Tetragonal Cu2Co2PAs from first principles

This crystal was derived from Cu2Mn2PAs (P4mm; itself made from CuMnAs by substitution) by replacing Mn by Co.

VASP relaxed the cell in PBEsol, with PBE PAW potentials (P, Co, Cu, As), a 500 eV cutoff, Gaussian smearing of 0.1 eV. That geometry also served for r2SCAN (VASP). A copy was also relaxed with the machine-learned potential PET-OMat-S.

Computing times, on virtual CPUs of a shared Intel Xeon server
Method | k-points | One run
PBEsol (VASP) | 12×12×7 | 2 min on 1 CPU
r2SCAN (VASP) | 12×12×7 | 6.7 min on 2 CPUs
PET-OMat-S | n/a | under 1 s on 1 CPU
One run is the wall time to compute the 6-atom cell from scratch, at fixed geometry with those k-points, plus any analysis of its bands, orbitals and charges, which differs between methods.

A machine-learned potential finds that this structure, once disturbed, distorts and gains at least 90 meV per atom. The properties listed below are for a state with no moment on Co. The formation energy's elemental references include orthorhombic P. The density of states is a broadened average over interpolated bands, and can be 20% or more from the value at the Fermi level itself.

{"space_group": "P4mm (No. 99)", "abc_angstrom": [3.385, 3.385, 6.192], "angles": [90, 90, 90], "sites": [["P", "1a", 0, 0, 0.7836], ["Co", "1a", 0, 0, 0.1246], ["Co", "1b", 0.5, 0.5, 0.8518], ["Cu", "2c", 0, 0.5, 0.5133], ["As", "1b", 0.5, 0.5, 0.2134]]}

At 0 K, PET-OMat-S finds it unstable, with imaginary vibration in a supercell of 24 atoms (down to 47i cm⁻¹).

Formation energy (eV/atom): PBEsol gives −0.091, PET-OMat-S gives −0.033
Volume per atom (Å³): PBEsol gives 11.82, PET-OMat-S gives 12.30
Bulk modulus (GPa): PET-OMat-S gives 156
Density of states at E_F (states/eV per atom): PBEsol gives 0.63, r2SCAN gives 0.55

It has no band gap in PBEsol, and the states at the Fermi level are mainly Co d.